Relaxed structures from a DFT study of interstitial Mg in BAs (F-43m)

They can include metastable forms, forms that only their symmetry keeps from distorting, and reference structures, such as a clean host or a free molecule. Many lattices were held, and may come from another functional.

A supercell with the defect (32 As, 32 B and 1 Mg atoms, charge +2), relaxed in r2SCAN:
65
Lattice="0 9.573 0 -9.573 0 0 0 0 9.573" pbc="T T T"
B -2.422 2.416 0.022
B -4.778 4.795 -0.001
B -0.023 4.816 0.022
B -7.157 7.151 0.022
B -2.402 7.172 -0.001
B -4.758 9.551 0.022
B -7.122 2.451 0.058
B -0.058 9.515 0.058
As -3.59 1.197 1.213
As -5.951 3.622 1.229
As -1.202 3.596 1.202
As -8.376 5.983 1.213
As -3.59 5.983 1.2
As -1.229 8.344 1.229
As -5.978 8.371 1.202
As -8.376 1.197 1.315
B -2.402 0.001 2.401
B -4.778 2.393 2.401
B -0.023 2.416 2.422
B -7.181 4.795 2.401
B -2.396 4.79 2.396
B -4.784 7.177 2.396
B 0.001 7.171 2.401
B -7.157 9.551 2.422
As -5.967 1.197 3.59
As -1.213 1.197 3.59
As -8.377 3.606 3.59
As -3.59 3.594 3.59
As -5.98 5.983 3.59
As -1.2 5.983 3.59
As -8.376 8.36 3.59
As -3.59 8.373 3.59
B -4.778 0.001 4.778
B -7.157 2.416 4.757
B -2.402 2.393 4.778
B -4.784 4.79 4.783
B 0 4.795 4.778
B -7.18 7.172 4.778
B -2.396 7.177 4.783
B -0.022 9.551 4.757
As -8.376 1.197 5.864
As -3.59 1.197 5.966
As -5.978 3.596 5.977
As -1.229 3.622 5.951
As -8.377 5.983 5.966
As -3.59 5.983 5.979
As -5.951 8.344 5.951
As -1.202 8.371 5.977
B -0.058 2.451 7.122
B -7.122 9.515 7.122
B -4.758 2.416 7.157
B -7.157 4.816 7.157
B -2.402 4.795 7.18
B -4.778 7.171 7.18
B -0.022 7.151 7.157
B -2.422 9.551 7.157
Mg -8.377 1.197 8.376
As -5.864 1.197 8.376
As -1.316 1.197 8.376
As -3.59 3.606 8.376
As -8.377 3.709 8.376
As -5.967 5.983 8.376
As -1.213 5.983 8.376
As -8.376 8.258 8.376
As -3.59 8.36 8.376

A supercell with the defect (108 As, 108 B and 1 Mg atoms, charge +2), relaxed in r2SCAN:
217
Lattice="0 14.3596 0 -14.3596 0 0 0 0 14.3596" pbc="T T T"
B -7.174 2.395 0.001
B -2.432 2.418 0.025
B -4.794 4.795 0.004
B -0.025 4.825 0.025
B -11.964 7.186 0.001
B -7.176 7.183 0
B -2.402 7.187 0.004
B -9.564 9.566 0.004
B -4.79 9.57 0
B -0.002 9.567 0.002
B -11.941 11.928 0.025
B -7.173 11.958 0.004
B -9.535 14.335 0.025
B -4.793 14.358 0.002
B -11.906 2.453 0.059
B -0.062 14.298 0.062
As -8.359 1.198 1.21
As -3.609 1.194 1.211
As -10.733 3.627 1.233
As -5.984 3.594 1.201
As -1.205 3.598 1.205
As -13.162 6.001 1.21
As -8.369 5.991 1.201
As -3.595 5.987 1.2
As -10.766 8.376 1.201
As -5.984 8.376 1.2
As -1.201 8.376 1.201
As -13.165 10.751 1.211
As -8.372 10.765 1.2
As -3.599 10.761 1.201
As -1.235 13.124 1.235
As -10.762 13.154 1.205
As -5.984 13.159 1.201
As -13.164 1.196 1.323
B -2.408 0.003 2.408
B -9.559 2.39 2.406
B -4.794 2.397 2.402
B -0.025 2.418 2.431
B -11.97 4.8 2.406
B -7.178 4.789 2.395
B -2.4 4.794 2.4
B -9.57 7.182 2.395
B -4.788 7.182 2.396
B -0.004 7.187 2.402
B -11.962 9.566 2.402
B -7.178 9.571 2.396
B -2.396 9.571 2.396
B -14.356 11.952 2.408
B -9.566 11.959 2.4
B -4.789 11.964 2.396
B -11.941 14.334 2.431
B -7.173 14.356 2.402
As -10.757 1.198 3.608
As -5.984 1.196 3.597
As -1.211 1.194 3.609
As -13.162 3.603 3.608
As -8.369 3.594 3.598
As -3.594 3.592 3.594
As -10.766 5.991 3.598
As -5.983 5.985 3.592
As -1.2 5.987 3.594
As -13.164 8.376 3.597
As -8.374 8.376 3.592
As -3.593 8.376 3.593
As -10.767 10.765 3.594
As -5.984 10.767 3.593
As -1.202 10.761 3.599
As -13.165 13.149 3.609
As -8.372 13.16 3.594
As -3.599 13.158 3.599
B -4.79 0 4.79
B -11.965 2.395 4.792
B -7.176 2.394 4.789
B -2.402 2.397 4.794
B -9.57 4.79 4.787
B -4.788 4.79 4.788
B -0.004 4.795 4.794
B -11.965 7.183 4.789
B -7.179 7.181 4.787
B -2.396 7.182 4.788
B -9.57 9.572 4.788
B -4.787 9.572 4.787
B 0 9.57 4.79
B -11.962 11.958 4.794
B -7.178 11.964 4.788
B -2.396 11.964 4.789
B -9.564 14.356 4.794
B -0.002 14.358 4.793
As -13.163 1.196 5.983
As -8.37 1.196 5.983
As -3.597 1.196 5.984
As -10.766 3.594 5.982
As -5.983 3.592 5.983
As -1.201 3.594 5.984
As -13.163 5.99 5.983
As -8.374 5.986 5.983
As -3.593 5.985 5.983
As -10.767 8.376 5.983
As -5.983 8.376 5.983
As -1.2 8.376 5.984
As -13.164 10.763 5.984
As -8.374 10.767 5.983
As -3.593 10.767 5.984
As -10.766 13.159 5.984
As -5.984 13.16 5.984
As -1.201 13.159 5.983
B -11.964 -0.001 7.174
B -7.176 0 7.176
B -9.564 2.398 7.172
B -4.789 2.394 7.176
B -0.001 2.395 7.174
B -11.961 4.796 7.172
B -7.177 4.79 7.177
B -2.395 4.789 7.178
B -9.569 7.182 7.177
B -4.787 7.181 7.178
B 0 7.183 7.176
B -11.965 9.57 7.176
B -7.179 9.573 7.179
B -2.396 9.571 7.178
B -9.57 11.964 7.178
B -4.788 11.964 7.178
B -0.004 11.958 7.172
B -2.402 14.356 7.172
As -10.756 1.195 8.358
As -5.983 1.196 8.37
As -1.21 1.198 8.359
As -13.164 3.604 8.358
As -8.372 3.593 8.371
As -3.598 3.594 8.369
As -10.767 5.988 8.371
As -5.983 5.986 8.374
As -1.201 5.991 8.368
As -13.163 8.377 8.37
As -8.374 8.376 8.374
As -3.593 8.376 8.374
As -10.766 10.762 8.369
As -5.983 10.767 8.374
As -1.2 10.765 8.372
As -13.162 13.15 8.359
As -8.369 13.159 8.368
As -3.595 13.16 8.372
B -11.939 2.42 9.534
B -0.025 14.335 9.535
B -9.559 0.005 9.559
B -7.172 2.398 9.564
B -2.406 2.39 9.559
B -14.355 4.801 9.559
B -9.564 4.795 9.564
B -4.788 4.79 9.57
B -11.961 7.188 9.564
B -7.177 7.182 9.569
B -2.395 7.182 9.57
B -9.57 9.572 9.57
B -4.788 9.572 9.57
B -0.004 9.566 9.564
B -11.97 11.953 9.559
B -7.178 11.964 9.57
B -2.4 11.96 9.566
B -4.794 14.356 9.564
As -13.162 1.198 10.643
As -1.233 3.627 10.733
As -10.733 13.126 10.733
As -8.358 1.195 10.756
As -3.608 1.198 10.757
As -10.76 3.6 10.76
As -5.982 3.594 10.766
As -13.164 6.002 10.756
As -8.372 5.988 10.767
As -3.598 5.991 10.766
As -10.766 8.377 10.766
As -5.983 8.376 10.767
As -1.201 8.376 10.766
As -13.162 10.752 10.757
As -8.369 10.762 10.766
As -3.594 10.765 10.767
As -5.984 13.159 10.766
As -1.205 13.154 10.762
B -9.534 2.42 11.939
B -0.059 2.453 11.906
B -11.939 4.826 11.939
B -0.025 11.928 11.941
B -11.906 14.301 11.906
B -2.432 14.334 11.941
B -7.174 -0.001 11.964
B -4.792 2.395 11.965
B -7.172 4.796 11.961
B -2.406 4.8 11.97
B -9.564 7.188 11.961
B -4.789 7.183 11.965
B -0.001 7.186 11.964
B -11.965 9.568 11.965
B -7.176 9.57 11.965
B -2.402 9.566 11.962
B -9.559 11.953 11.97
B -4.794 11.958 11.962
Mg -13.163 1.196 13.163
As -10.644 1.198 13.161
As -5.983 1.196 13.163
As -1.323 1.196 13.164
As -8.358 3.604 13.164
As -3.608 3.603 13.162
As -13.162 3.716 13.161
As -10.756 6.002 13.164
As -5.983 5.99 13.163
As -1.21 6.001 13.161
As -13.163 8.376 13.163
As -8.37 8.377 13.163
As -3.597 8.376 13.163
As -10.757 10.752 13.162
As -5.984 10.763 13.163
As -1.211 10.751 13.165
As -13.164 13.037 13.164
As -8.359 13.15 13.161
As -3.609 13.149 13.165
B -9.559 4.801 14.355
B -2.408 11.952 14.356

A supercell with the defect (32 As, 32 B and 1 Mg atoms, charge +2), relaxed in HSE06 with r2SCAN's correction to the forces for the k-mesh:
65
Lattice="0 9.5368 0 -9.5368 0 0 0 0 9.5368" pbc="T T T"
B -2.412 2.408 0.021
B -0.022 4.798 0.021
B -7.129 7.125 0.021
B -4.739 9.515 0.021
B -7.095 2.442 0.055
B -0.055 9.482 0.055
As -3.577 1.192 1.209
As -5.929 3.608 1.226
As -1.199 3.582 1.199
As -8.345 5.96 1.209
As -3.577 5.96 1.196
As -5.955 8.338 1.199
As -1.225 8.312 1.225
As -8.346 1.191 1.312
B -2.391 0.002 2.391
B -4.759 2.385 2.391
B -0.021 2.408 2.411
B -7.152 4.778 2.391
B -2.386 4.773 2.386
B -9.535 7.146 2.391
B -4.764 7.151 2.386
B -7.129 9.516 2.411
As -5.945 1.191 3.577
As -1.209 1.192 3.577
As -8.346 3.592 3.577
As -3.577 3.579 3.577
As -5.958 5.96 3.577
As -1.196 5.96 3.577
As -8.345 8.328 3.577
As -3.577 8.341 3.577
B -7.129 2.408 4.739
B -0.021 9.515 4.738
B -4.759 0.002 4.759
B -2.392 2.385 4.759
B -9.535 4.778 4.759
B -4.765 4.772 4.764
B -7.152 7.145 4.759
B -2.386 7.151 4.764
As -8.346 1.191 5.843
As -3.578 1.191 5.945
As -1.226 3.608 5.929
As -8.346 5.96 5.945
As -5.929 8.311 5.929
As -5.956 3.581 5.956
As -3.577 5.96 5.958
As -1.199 8.338 5.955
B -4.739 2.408 7.129
B -0.056 2.442 7.095
B -7.129 4.798 7.129
B -0.021 7.125 7.129
B -7.095 9.481 7.095
B -2.412 9.516 7.129
B -2.392 4.778 7.152
B -4.759 7.145 7.152
Mg -8.345 1.192 8.345
As -5.843 1.191 8.346
As -1.312 1.191 8.346
As -3.578 3.592 8.345
As -8.346 3.694 8.346
As -5.945 5.959 8.345
As -1.209 5.96 8.345
As -8.346 8.225 8.346
As -3.577 8.328 8.345
B -4.759 4.778 9.535
B -2.391 7.146 9.535

A supercell with the defect (32 As, 32 B and 1 Mg atoms, charge +2), relaxed in PBEsol with r2SCAN's correction to the forces for the k-mesh:
65
Lattice="0 9.5552 0 -9.5552 0 0 0 0 9.5552" pbc="T T T"
B -2.417 2.413 0.022
B -0.022 4.808 0.022
B -7.142 7.138 0.022
B -4.747 9.533 0.022
B -7.108 2.447 0.057
B -0.057 9.499 0.057
As -3.584 1.194 1.212
As -5.939 3.616 1.229
As -1.201 3.588 1.201
As -8.362 5.971 1.212
As -3.584 5.971 1.199
As -1.229 8.326 1.229
As -5.967 8.354 1.201
As -8.362 1.193 1.317
B -2.396 0.002 2.396
B -4.768 2.39 2.396
B -0.022 2.413 2.417
B -7.166 4.787 2.396
B -2.391 4.782 2.39
B -9.554 7.159 2.396
B -4.774 7.165 2.39
B -7.142 9.533 2.417
As -5.956 1.194 3.584
As -1.212 1.194 3.584
As -8.362 3.599 3.584
As -3.584 3.586 3.584
As -5.969 5.971 3.584
As -1.199 5.971 3.584
As -8.362 8.343 3.584
As -3.584 8.356 3.584
B -7.142 2.413 4.747
B -0.022 9.533 4.747
B -4.768 0.002 4.768
B -2.396 2.39 4.768
B -9.554 4.787 4.768
B -4.774 4.782 4.773
B -7.166 7.159 4.768
B -2.391 7.165 4.773
As -8.362 1.194 5.851
As -1.229 3.616 5.939
As -5.939 8.326 5.939
As -3.584 1.194 5.956
As -5.967 3.588 5.967
As -8.362 5.971 5.956
As -3.584 5.971 5.969
As -1.201 8.354 5.967
B -4.747 2.413 7.142
B -0.057 2.448 7.108
B -7.142 4.808 7.142
B -0.022 7.138 7.142
B -7.108 9.499 7.108
B -2.417 9.533 7.142
B -2.396 4.787 7.166
B -4.768 7.159 7.166
Mg -8.361 1.195 8.361
As -5.851 1.194 8.361
As -1.317 1.194 8.362
As -3.584 3.599 8.361
As -8.362 3.704 8.361
As -5.956 5.971 8.361
As -1.212 5.971 8.361
As -8.362 8.238 8.362
As -3.584 8.343 8.362
B -4.768 4.787 9.554
B -2.396 7.159 9.554
